Relaxed structures: ZrTiCo2Cu2In2

Biaxial strain was applied to ZrTiCo2Cu2In2 in the (110) plane. Positive strain is tensile. Indices refer to the conventional cell of the ordered crystal (P-4m2). On the cubic axes of the simpler crystal in which Ti and Zr aren't told apart, (110) is of the type {100}. The atoms and the rest of the lattice relaxed, so that the only stress is the imposed one.

ZrTiCo2Cu2In2 (P-4m2), relaxed in LDA (VASP):
{"group": "P-4m2", "cell": {"a": 4.313, "c": 6.146}, "sites": [["Co", "2g", 0, 0.5, 0.2648], ["Cu", "2g", 0, 0.5, 0.7343], ["In", "1b", 0.5, 0.5, 0], ["In", "1d", 0, 0, 0.5], ["Ti", "1c", 0.5, 0.5, 0.5], ["Zr", "1a", 0, 0, 0]]}

ZrTiCo2Cu2In2 (P-4m2), relaxed in r2SCAN+SOC (our DFT code):
{"group": "P-4m2", "cell": {"a": 4.378, "c": 6.244}, "sites": [["Co", "2g", 0, 0.5, 0.2645], ["Cu", "2g", 0, 0.5, 0.7339], ["In", "1b", 0.5, 0.5, 0], ["In", "1d", 0, 0, 0.5], ["Ti", "1c", 0.5, 0.5, 0.5], ["Zr", "1a", 0, 0, 0]]}

ZrTiCo2Cu2In2 (P-4m2), relaxed in HSE06 (our DFT code):
{"group": "P-4m2", "cell": {"a": 4.358, "c": 6.299}, "sites": [["Co", "2g", 0, 0.5, 0.2655], ["Cu", "2g", 0, 0.5, 0.7335], ["In", "1b", 0.5, 0.5, 0], ["In", "1d", 0, 0, 0.5], ["Ti", "1c", 0.5, 0.5, 0.5], ["Zr", "1a", 0, 0, 0]]}

ZrTiCo2Cu2In2 (P-4m2), relaxed in HSE12s+SOC (our DFT code):
{"group": "P-4m2", "cell": {"a": 4.446, "c": 6.336}, "sites": [["Co", "2g", 0, 0.5, 0.2633], ["Cu", "2g", 0, 0.5, 0.736], ["In", "1b", 0.5, 0.5, 0], ["In", "1d", 0, 0, 0.5], ["Ti", "1c", 0.5, 0.5, 0.5], ["Zr", "1a", 0, 0, 0]]}

ZrTiCo2Cu2In2 (P-4m2), -1.6% biaxial strain in the (110) plane, relaxed in r2SCAN (our DFT code):
{"group": "C222", "cell": {"a": 6.092, "b": 6.327, "c": 6.147}, "sites": [["Co", "4k", 0.25, 0.25, 0.7356], ["Cu", "4k", 0.25, 0.25, 0.2659], ["In", "2b", 0, 0.5, 0], ["In", "2d", 0, 0, 0.5], ["Ti", "2c", 0, 0.5, 0.5], ["Zr", "2a", 0, 0, 0]]}

ZrTiCo2Cu2In2 (P-4m2), -1.6% biaxial strain in the (110) plane, relaxed in PBEsol (our DFT code):
{"group": "C222", "cell": {"a": 6.06, "b": 6.297, "c": 6.105}, "sites": [["Co", "4k", 0.25, 0.25, 0.7361], ["Cu", "4k", 0.25, 0.25, 0.265], ["In", "2b", 0, 0.5, 0], ["In", "2d", 0, 0, 0.5], ["Ti", "2c", 0, 0.5, 0.5], ["Zr", "2a", 0, 0, 0]]}

ZrTiCo2Cu2In2 (P-4m2), -1.6% biaxial strain in the (110) plane, relaxed in r2SCAN+SOC (our DFT code):
{"group": "C222", "cell": {"a": 6.092, "b": 6.328, "c": 6.144}, "sites": [["Co", "4k", 0.25, 0.25, 0.7358], ["Cu", "4k", 0.25, 0.25, 0.2657], ["In", "2b", 0, 0.5, 0], ["In", "2d", 0, 0, 0.5], ["Ti", "2c", 0, 0.5, 0.5], ["Zr", "2a", 0, 0, 0]]}

ZrTiCo2Cu2In2 (P-4m2), -1.6% biaxial strain in the (110) plane, relaxed in HSE06 (our DFT code):
{"group": "C222", "cell": {"a": 6.064, "b": 6.318, "c": 6.198}, "sites": [["Co", "4k", 0.25, 0.25, 0.735], ["Cu", "4k", 0.25, 0.25, 0.266], ["In", "2b", 0, 0.5, 0], ["In", "2d", 0, 0, 0.5], ["Ti", "2c", 0, 0.5, 0.5], ["Zr", "2a", 0, 0, 0]]}

ZrTiCo2Cu2In2 (P-4m2), -1.6% biaxial strain in the (110) plane, relaxed in HSE12s+SOC (our DFT code):
{"group": "C222", "cell": {"a": 6.187, "b": 6.409, "c": 6.233}, "sites": [["Co", "4k", 0.25, 0.25, 0.7368], ["Cu", "4k", 0.25, 0.25, 0.2637], ["In", "2b", 0, 0.5, 0], ["In", "2d", 0, 0, 0.5], ["Ti", "2c", 0, 0.5, 0.5], ["Zr", "2a", 0, 0, 0]]}

ZrTiCo2Cu2In2 (P-4m2), -0.8% biaxial strain in the (110) plane, relaxed in r2SCAN (our DFT code):
{"group": "C222", "cell": {"a": 6.142, "b": 6.256, "c": 6.197}, "sites": [["Co", "4k", 0.25, 0.25, 0.7354], ["Cu", "4k", 0.25, 0.25, 0.2661], ["In", "2b", 0, 0.5, 0], ["In", "2d", 0, 0, 0.5], ["Ti", "2c", 0, 0.5, 0.5], ["Zr", "2a", 0, 0, 0]]}

ZrTiCo2Cu2In2 (P-4m2), -0.8% biaxial strain in the (110) plane, relaxed in PBEsol (our DFT code):
{"group": "C222", "cell": {"a": 6.109, "b": 6.225, "c": 6.154}, "sites": [["Co", "4k", 0.25, 0.25, 0.736], ["Cu", "4k", 0.25, 0.25, 0.2652], ["In", "2b", 0, 0.5, 0], ["In", "2d", 0, 0, 0.5], ["Ti", "2c", 0, 0.5, 0.5], ["Zr", "2a", 0, 0, 0]]}

ZrTiCo2Cu2In2 (P-4m2), -0.8% biaxial strain in the (110) plane, relaxed in r2SCAN+SOC (our DFT code):
{"group": "C222", "cell": {"a": 6.142, "b": 6.257, "c": 6.194}, "sites": [["Co", "4k", 0.25, 0.25, 0.7357], ["Cu", "4k", 0.25, 0.25, 0.2659], ["In", "2b", 0, 0.5, 0], ["In", "2d", 0, 0, 0.5], ["Ti", "2c", 0, 0.5, 0.5], ["Zr", "2a", 0, 0, 0]]}

ZrTiCo2Cu2In2 (P-4m2), -0.8% biaxial strain in the (110) plane, relaxed in HSE06 (our DFT code):
{"group": "C222", "cell": {"a": 6.114, "b": 6.237, "c": 6.249}, "sites": [["Co", "4k", 0.25, 0.25, 0.7347], ["Cu", "4k", 0.25, 0.25, 0.2663], ["In", "2b", 0, 0.5, 0], ["In", "2d", 0, 0, 0.5], ["Ti", "2c", 0, 0.5, 0.5], ["Zr", "2a", 0, 0, 0]]}

ZrTiCo2Cu2In2 (P-4m2), -0.8% biaxial strain in the (110) plane, relaxed in HSE12s+SOC (our DFT code):
{"group": "C222", "cell": {"a": 6.237, "b": 6.346, "c": 6.284}, "sites": [["Co", "4k", 0.25, 0.25, 0.7368], ["Cu", "4k", 0.25, 0.25, 0.2639], ["In", "2b", 0, 0.5, 0], ["In", "2d", 0, 0, 0.5], ["Ti", "2c", 0, 0.5, 0.5], ["Zr", "2a", 0, 0, 0]]}

ZrTiCo2Cu2In2 (P-4m2), +0.8% biaxial strain in the (110) plane, relaxed in r2SCAN (our DFT code):
{"group": "C222", "cell": {"a": 6.132, "b": 6.241, "c": 6.296}, "sites": [["Co", "4k", 0.25, 0.25, 0.265], ["Cu", "4k", 0.25, 0.25, 0.7335], ["In", "2b", 0, 0.5, 0], ["In", "2d", 0, 0, 0.5], ["Ti", "2c", 0, 0.5, 0.5], ["Zr", "2a", 0, 0, 0]]}

ZrTiCo2Cu2In2 (P-4m2), +0.8% biaxial strain in the (110) plane, relaxed in PBEsol (our DFT code):
{"group": "C222", "cell": {"a": 6.097, "b": 6.208, "c": 6.253}, "sites": [["Co", "4k", 0.25, 0.25, 0.2644], ["Cu", "4k", 0.25, 0.25, 0.7346], ["In", "2b", 0, 0.5, 0], ["In", "2d", 0, 0, 0.5], ["Ti", "2c", 0, 0.5, 0.5], ["Zr", "2a", 0, 0, 0]]}

ZrTiCo2Cu2In2 (P-4m2), +0.8% biaxial strain in the (110) plane, relaxed in r2SCAN+SOC (our DFT code):
{"group": "C222", "cell": {"a": 6.131, "b": 6.241, "c": 6.294}, "sites": [["Co", "4k", 0.25, 0.25, 0.2648], ["Cu", "4k", 0.25, 0.25, 0.7337], ["In", "2b", 0, 0.5, 0], ["In", "2d", 0, 0, 0.5], ["Ti", "2c", 0, 0.5, 0.5], ["Zr", "2a", 0, 0, 0]]}

ZrTiCo2Cu2In2 (P-4m2), +0.8% biaxial strain in the (110) plane, relaxed in HSE06 (our DFT code):
{"group": "C222", "cell": {"a": 6.097, "b": 6.212, "c": 6.349}, "sites": [["Co", "4k", 0.25, 0.25, 0.2656], ["Cu", "4k", 0.25, 0.25, 0.7333], ["In", "2b", 0, 0.5, 0], ["In", "2d", 0, 0, 0.5], ["Ti", "2c", 0, 0.5, 0.5], ["Zr", "2a", 0, 0, 0]]}

ZrTiCo2Cu2In2 (P-4m2), +0.8% biaxial strain in the (110) plane, relaxed in HSE12s+SOC (our DFT code):
{"group": "C222", "cell": {"a": 6.234, "b": 6.338, "c": 6.385}, "sites": [["Co", "4k", 0.25, 0.25, 0.2634], ["Cu", "4k", 0.25, 0.25, 0.7359], ["In", "2b", 0, 0.5, 0], ["In", "2d", 0, 0, 0.5], ["Ti", "2c", 0, 0.5, 0.5], ["Zr", "2a", 0, 0, 0]]}

ZrTiCo2Cu2In2 (P-4m2), +1.6% biaxial strain in the (110) plane, relaxed in r2SCAN (our DFT code):
{"group": "C222", "cell": {"a": 6.077, "b": 6.29, "c": 6.346}, "sites": [["Co", "4k", 0.25, 0.25, 0.2653], ["Cu", "4k", 0.25, 0.25, 0.7333], ["In", "2b", 0, 0.5, 0], ["In", "2d", 0, 0, 0.5], ["Ti", "2c", 0, 0.5, 0.5], ["Zr", "2a", 0, 0, 0]]}

ZrTiCo2Cu2In2 (P-4m2), +1.6% biaxial strain in the (110) plane, relaxed in PBEsol (our DFT code):
{"group": "C222", "cell": {"a": 6.041, "b": 6.257, "c": 6.303}, "sites": [["Co", "4k", 0.25, 0.25, 0.2646], ["Cu", "4k", 0.25, 0.25, 0.7344], ["In", "2b", 0, 0.5, 0], ["In", "2d", 0, 0, 0.5], ["Ti", "2c", 0, 0.5, 0.5], ["Zr", "2a", 0, 0, 0]]}

ZrTiCo2Cu2In2 (P-4m2), +1.6% biaxial strain in the (110) plane, relaxed in LDA (VASP):
{"group": "C222", "cell": {"a": 5.983, "b": 6.197, "c": 6.244}, "sites": [["Co", "4k", 0.25, 0.25, 0.2653], ["Cu", "4k", 0.25, 0.25, 0.7339], ["In", "2b", 0, 0.5, 0], ["In", "2d", 0, 0, 0.5], ["Ti", "2c", 0, 0.5, 0.5], ["Zr", "2a", 0, 0, 0]]}

ZrTiCo2Cu2In2 (P-4m2), +1.6% biaxial strain in the (110) plane, relaxed in r2SCAN+SOC (our DFT code):
{"group": "C222", "cell": {"a": 6.075, "b": 6.29, "c": 6.344}, "sites": [["Co", "4k", 0.25, 0.25, 0.265], ["Cu", "4k", 0.25, 0.25, 0.7335], ["In", "2b", 0, 0.5, 0], ["In", "2d", 0, 0, 0.5], ["Ti", "2c", 0, 0.5, 0.5], ["Zr", "2a", 0, 0, 0]]}

ZrTiCo2Cu2In2 (P-4m2), +1.6% biaxial strain in the (110) plane, relaxed in HSE06 (our DFT code):
{"group": "C222", "cell": {"a": 6.04, "b": 6.262, "c": 6.4}, "sites": [["Co", "4k", 0.25, 0.25, 0.2657], ["Cu", "4k", 0.25, 0.25, 0.7332], ["In", "2b", 0, 0.5, 0], ["In", "2d", 0, 0, 0.5], ["Ti", "2c", 0, 0.5, 0.5], ["Zr", "2a", 0, 0, 0]]}

ZrTiCo2Cu2In2 (P-4m2), +1.6% biaxial strain in the (110) plane, relaxed in HSE12s+SOC (our DFT code):
{"group": "C222", "cell": {"a": 6.184, "b": 6.388, "c": 6.436}, "sites": [["Co", "4k", 0.25, 0.25, 0.2634], ["Cu", "4k", 0.25, 0.25, 0.7358], ["In", "2b", 0, 0.5, 0], ["In", "2d", 0, 0, 0.5], ["Ti", "2c", 0, 0.5, 0.5], ["Zr", "2a", 0, 0, 0]]}

ZrTiCo2Cu2In2 (P-4m2), +1.6% biaxial strain in the (110) plane, other dimensions held, relaxed in r2SCAN (our DFT code):
{"group": "C222", "cell": {"a": 6.191, "b": 6.29, "c": 6.346}, "sites": [["Co", "4k", 0.25, 0.25, 0.2654], ["Cu", "4k", 0.25, 0.25, 0.733], ["In", "2b", 0, 0.5, 0], ["In", "2d", 0, 0, 0.5], ["Ti", "2c", 0, 0.5, 0.5], ["Zr", "2a", 0, 0, 0]]}

ZrTiCo2Cu2In2 (P-4m2), +1.6% biaxial strain in the (110) plane, other dimensions held, relaxed in PBEsol (our DFT code):
{"group": "C222", "cell": {"a": 6.158, "b": 6.257, "c": 6.303}, "sites": [["Co", "4k", 0.25, 0.25, 0.2647], ["Cu", "4k", 0.25, 0.25, 0.7341], ["In", "2b", 0, 0.5, 0], ["In", "2d", 0, 0, 0.5], ["Ti", "2c", 0, 0.5, 0.5], ["Zr", "2a", 0, 0, 0]]}

ZrTiCo2Cu2In2 (P-4m2), +1.6% biaxial strain in the (110) plane, other dimensions held, relaxed in r2SCAN+SOC (our DFT code):
{"group": "C222", "cell": {"a": 6.191, "b": 6.29, "c": 6.344}, "sites": [["Co", "4k", 0.25, 0.25, 0.2651], ["Cu", "4k", 0.25, 0.25, 0.7332], ["In", "2b", 0, 0.5, 0], ["In", "2d", 0, 0, 0.5], ["Ti", "2c", 0, 0.5, 0.5], ["Zr", "2a", 0, 0, 0]]}

ZrTiCo2Cu2In2 (P-4m2), +1.6% biaxial strain in the (110) plane, other dimensions held, relaxed in HSE06 (our DFT code):
{"group": "C222", "cell": {"a": 6.163, "b": 6.262, "c": 6.4}, "sites": [["Co", "4k", 0.25, 0.25, 0.266], ["Cu", "4k", 0.25, 0.25, 0.7328], ["In", "2b", 0, 0.5, 0], ["In", "2d", 0, 0, 0.5], ["Ti", "2c", 0, 0.5, 0.5], ["Zr", "2a", 0, 0, 0]]}

ZrTiCo2Cu2In2 (P-4m2), +1.6% biaxial strain in the (110) plane, other dimensions held, relaxed in HSE12s+SOC (our DFT code):
{"group": "C222", "cell": {"a": 6.288, "b": 6.388, "c": 6.436}, "sites": [["Co", "4k", 0.25, 0.25, 0.2635], ["Cu", "4k", 0.25, 0.25, 0.7357], ["In", "2b", 0, 0.5, 0], ["In", "2d", 0, 0, 0.5], ["Ti", "2c", 0, 0.5, 0.5], ["Zr", "2a", 0, 0, 0]]}
